Relaxed structures: Y6Ge3Se2Te

One point defect at a time was put into Y6Ge3Se2Te: Ge vacancy (site 1 of 2); Se vacancy; Y vacancy (next to 3 Ge, 2 Se and 1 Te). The perfect cell has 36 atoms. Its lattice was held, and the atoms relaxed.

Y6Ge3Se2Te (C2/m), relaxed in r2SCAN:
{"group": "C2/m", "cell": {"a": 18.306, "b": 4.175, "c": 8.421, "beta": 103.94}, "sites": [["Ge", "2a", 0, 0, 0], ["Ge", "4i", 0.1656, 0.5, 0.3318], ["Se", "4i", 0.1677, 0.5, 0.8349], ["Te", "2c", 0, 0, 0.5], ["Y", "4i", 0.0028, 0.5, 0.231], ["Y", "4i", 0.1638, 0, 0.0926], ["Y", "4i", 0.1745, 0, 0.5765]]}

A neutral Ge vacancy (site 1 of 2) in Y6Ge3Se2Te (C2/m), 36-atom cell, relaxed in r2SCAN:
{"group": "P-1", "cell": {"a": 9.399, "b": 11.042, "c": 11.09, "alpha": 64.8, "beta": 85.83, "gamma": 65.14}, "sites": [["Ge", "2i", 0.1106, 0.5611, 0.11], ["Ge", "2i", 0.2193, 0.1093, 0.2202], ["Ge", "2i", 0.3319, 0.6685, 0.3318], ["Ge", "2i", 0.4446, 0.2238, 0.4444], ["Se", "2i", 0.1109, 0.0539, 0.6137], ["Se", "2i", 0.2219, 0.6119, 0.7226], ["Se", "2i", 0.441, 0.7235, 0.944], ["Te", "1g", 0, 0.5, 0.5], ["Te", "2i", 0.3327, 0.1651, 0.8349], ["Y", "2i", 0.0177, 0.7503, 0.2432], ["Y", "2i", 0.1058, 0.7978, 0.862], ["Y", "2i", 0.1255, 0.3001, 0.3515], ["Y", "2i", 0.2095, 0.3652, 0.9829], ["Y", "2i", 0.2307, 0.8613, 0.4661], ["Y", "2i", 0.3211, 0.9112, 0.0953], ["Y", "2i", 0.3495, 0.4188, 0.5736], ["Y", "2i", 0.4352, 0.4726, 0.2001], ["Y", "2i", 0.4564, 0.9671, 0.6835]]}

A neutral Se vacancy in Y6Ge3Se2Te (C2/m), 36-atom cell, relaxed in r2SCAN:
35
Lattice="-2.0309 4.1749 8.1729 -7.1221 2.0874 -8.1757 -9.153 -6.2623 -0.0028" pbc="T T T"
Se -10.527 -0.003 -6.82
Ge -13.904 -2.093 -5.473
Y -11.191 -2.031 -4.67
Te -8.134 2.087 -4.089
Y -14.254 0.002 -3.451
Y -5.098 2.082 -3.483
Ge -11.506 -4.181 -2.733
Ge -11.52 0.008 -2.687
Y -8.74 -4.173 -1.9
Y -8.733 0 -1.881
Y -8.73 4.173 -1.893
Se -5.749 -0.003 -1.356
Se -14.896 -2.08 -1.347
Y -11.955 -2.138 -0.792
Y -2.816 0.001 -0.757
Y -11.956 2.133 -0.778
Ge -9.165 -2.083 0.001
Ge -9.165 2.083 0.001
Y -15.552 0.002 0.729
Y -6.338 -2.097 0.755
Y -6.335 2.095 0.751
Se -3.405 2.091 1.345
Y -9.575 -4.17 1.881
Y -9.492 -0.001 1.903
Y -9.578 4.171 1.88
Ge -6.783 0 2.716
Ge -6.781 4.18 2.697
Y -13.219 -2.138 3.489
Y -4.046 -0.001 3.466
Te -10.181 -2.08 4.07
Te -10.182 2.08 4.07
Y -7.139 2.092 4.707
Ge -4.392 2.085 5.464
Se -7.771 -0.004 6.831
Ge -2.034 4.175 8.167

A neutral Y vacancy (next to 3 Ge, 2 Se and 1 Te) in Y6Ge3Se2Te (C2/m), 36-atom cell, relaxed in r2SCAN:
35
Lattice="-2.0309 4.1749 8.1729 -7.1221 2.0874 -8.1757 -9.153 -6.2623 -0.0028" pbc="T T T"
Se -10.519 -0.007 -6.833
Ge -13.929 -2.122 -5.403
Y -11.151 -2.074 -4.746
Te -8.045 2.087 -4.069
Y -14.255 -0.015 -3.41
Ge -11.655 -4.173 -2.798
Ge -11.491 -0.002 -2.705
Y -8.75 -4.172 -1.918
Y -8.693 0.014 -1.902
Y -8.694 4.166 -1.908
Se -14.92 -2.004 -1.286
Se -5.77 -0.104 -1.253
Y -12.02 -2.083 -0.773
Y -2.866 -0.005 -0.781
Y -11.944 2.093 -0.756
Ge -9.186 -6.248 -0.034
Ge -9.168 -2.111 -0.009
Ge -9.127 2.101 0.011
Y -6.328 -2.092 0.742
Y -15.492 0.001 0.709
Y -6.297 2.07 0.672
Se -12.544 0.013 1.338
Se -3.409 2.081 1.332
Y -9.61 -4.202 1.897
Y -9.558 -0.001 1.885
Y -9.594 4.206 1.901
Ge -6.774 0 2.723
Ge -6.808 4.2 2.733
Y -13.191 -2.098 3.42
Y -3.987 0.001 3.477
Te -10.164 -2.083 4.075
Te -10.156 2.09 4.081
Y -7.129 2.111 4.745
Ge -4.379 2.091 5.455
Se -7.8 0.008 6.815
